Orthorhombic La2Ni3Ge5 from first principles

The starting structure is that of La2Rh3Ge5 (Ibam), with Rh replaced by Ni.

Method
VASP relaxed the atoms and the lattice in PBE, with PBE PAW potentials (Ni_pv, Ge_d, La), a 520 eV cutoff, Gaussian smearing of 0.1 eV and 5×5×5 k-points along the computed cell's own vectors. The spins are collinear and spin–orbit coupling is left out, so no moment has an orbital part. An atom's moment is the part within a sphere round it, so the atoms' moments needn't add up to the cell's.

Computing times, on virtual CPUs of a shared Intel Xeon server
Method | k-points | Work | Runs | Total CPU time
PBE (VASP) | 5×5×5 | 1 cell of 20 atoms, relaxed | 4 | 12 h
A total includes any relaxation, mostly from another method's geometry, and further runs for band edges, spin states, other properties or references, whose cells and meshes can differ.

The PBE formation energy is against the pure elements, each relaxed by the same method, and has no fitted corrections. In a test on known compounds, such values lay typically 0.05 eV per atom from measured enthalpies, and over 0.18 in one case of ten. It doesn't show whether the crystal is stable against other compounds.

Structure
The crystal is orthorhombic, Ibam (No. 72), with a = 9.885 Å, b = 12.004 Å, c = 6.037 Å. These and the sites are of the conventional cell, and the computed one has 20 atoms.

Element | Site | Position | Spin moment in PBE (μB)
Ni | 8j | 0.1112, 0.1328, 0 | 0.00
Ni | 4b | 0, 1/2, 1/4 | 0.00
Ge | 4a | 0, 0, 1/4 | 0.00
Ge | 8g | 0, 0.2601, 1/4 | 0.00
Ge | 8j | 0.3505, 0.1038, 0 | 0.00
La | 8j | 0.2599, 0.3686, 0 | 0.00

Results
Property | Method and value
Net spin moment of the 20-atom cell | PBE gives 0.00 μB
Formation energy | PBE gives −0.684 eV/atom
Volume | PBE gives 17.91 Å³ per atom

In PBE the state given has no atom with a moment of 0.1 μB or more, and no gap or one of under 0.1 eV. Its spins started with sizes of 1.5 μB on Ni. The crystal was first relaxed from a start with parallel spins, and two other patterns of signs were then tried at that geometry. Both ended with much the same moments as the first. An order that wasn't tried may lie lower. The relaxation kept the symmetry of the atoms and their starting spins. Any distortions of under 0.02 Å were then averaged out.